Relaxed structures: Cu4InSb

In Cu4InSb, a fraction x of the Cu atoms was replaced by Au. Every composition used one cell of 6 atoms with 4 of these sites, and the atoms and the lattice relaxed.

Cu3AuInSb (R3m), relaxed in PBEsol (VASP):
{"group": "R3m", "cell": {"a": 5.153, "c": 12.817}, "sites": [["Au", "3a", 0, 0, 0.627], ["Cu", "9b", 0.1669, 0.3338, 0.46], ["In", "3a", 0, 0, 0.0007], ["Sb", "3a", 0, 0, 0.2423]]}

Cu2Au2InSb (Imm2), unstable to distortion according to a learned potential, relaxed in PBEsol (VASP):
{"group": "Imm2", "cell": {"a": 5.331, "b": 5.54, "c": 7.13}, "sites": [["Au", "4d", 0, 0.2495, 0.3721], ["Cu", "4c", 0.2479, 0, 0.6252], ["In", "2a", 0, 0, 0.9913], ["Sb", "2b", 0, 0.5, 0.764]]}

CuAu3InSb (R3m), unstable to distortion according to a learned potential, relaxed in PBEsol (VASP):
{"group": "R3m", "cell": {"a": 5.52, "c": 12.772}, "sites": [["Au", "9b", 0.0002, 0.5001, 0.8753], ["Cu", "3a", 0, 0, 0.3752], ["In", "3a", 0, 0, 0.0038], ["Sb", "3a", 0, 0, 0.7451]]}

Au4InSb (F-43m), unstable to distortion according to a learned potential, relaxed in r2SCAN (VASP):
{"group": "F-43m", "cell": {"a": 7.909}, "sites": [["Au", "16e", 0.1251, 0.1251, 0.6251], ["In", "4a", 0, 0, 0], ["Sb", "4c", 0.25, 0.25, 0.25]]}

Au4InSb (F-43m), unstable to distortion according to a learned potential, relaxed in PBEsol (VASP):
{"group": "F-43m", "cell": {"a": 7.821}, "sites": [["Au", "16e", 0.125, 0.125, 0.625], ["In", "4a", 0, 0, 0], ["Sb", "4c", 0.25, 0.25, 0.25]]}
